Computed properties of CaO4 (C2/c)

This crystal was modelled from BaO4 (C2/c) by replacing Ba by Ca.

Method
r2SCAN: meta-GGA DFT (VASP), gave the structure
SevenNet-l3i5: machine-learned potential, relaxed for itself

Computing times, on virtual CPUs of a shared Intel Xeon server
Method | k-points | One run
r2SCAN (VASP) | 7×7×5 | not given
r2SCAN (GPAW) | 7×7×5 | 4.4 min on 8 CPUs
OFR2 (VASP) | 7×7×5 | not given
LAK (VASP) | 7×7×5 | not given
SevenNet-l3i5 | n/a | 1 s on 1 CPU
One run is the wall time to compute the 10-atom cell from scratch, at fixed geometry with those k-points, plus any analysis of its bands, orbitals and charges, which differs between methods.

The density of states is a broadened average over interpolated bands, and can be 20% or more from the value at the Fermi level itself.

Structure
data_CaO4
_symmetry_space_group_name_H-M 'C2/c'
_symmetry_Int_Tables_number 15
_cell_length_a 4.758
_cell_length_b 7.625
_cell_length_c 6.061
_cell_angle_alpha 90
_cell_angle_beta 93.88
_cell_angle_gamma 90
loop_
_atom_site_label
_atom_site_fract_x
_atom_site_fract_y
_atom_site_fract_z
O1 0.0903 0.1691 0.1677
O2 0.1139 0.5379 0.0439
Ca1 0 0.1434 0.75

Properties
Method | Formation energy (eV/atom) | Volume per atom (Å³) | Bulk modulus (GPa) | Density of states at E_F (states/eV per atom)
r2SCAN | −1.083 | 10.97 | n/a | 0.82
SevenNet-l3i5 | −1.061 | 11.44 | 81 | n/a

It has no band gap in r2SCAN, and the states at the Fermi level are mainly O p.

Stability
At 0 K, SevenNet-l3i5 finds no imaginary vibration in a supercell of 80 atoms.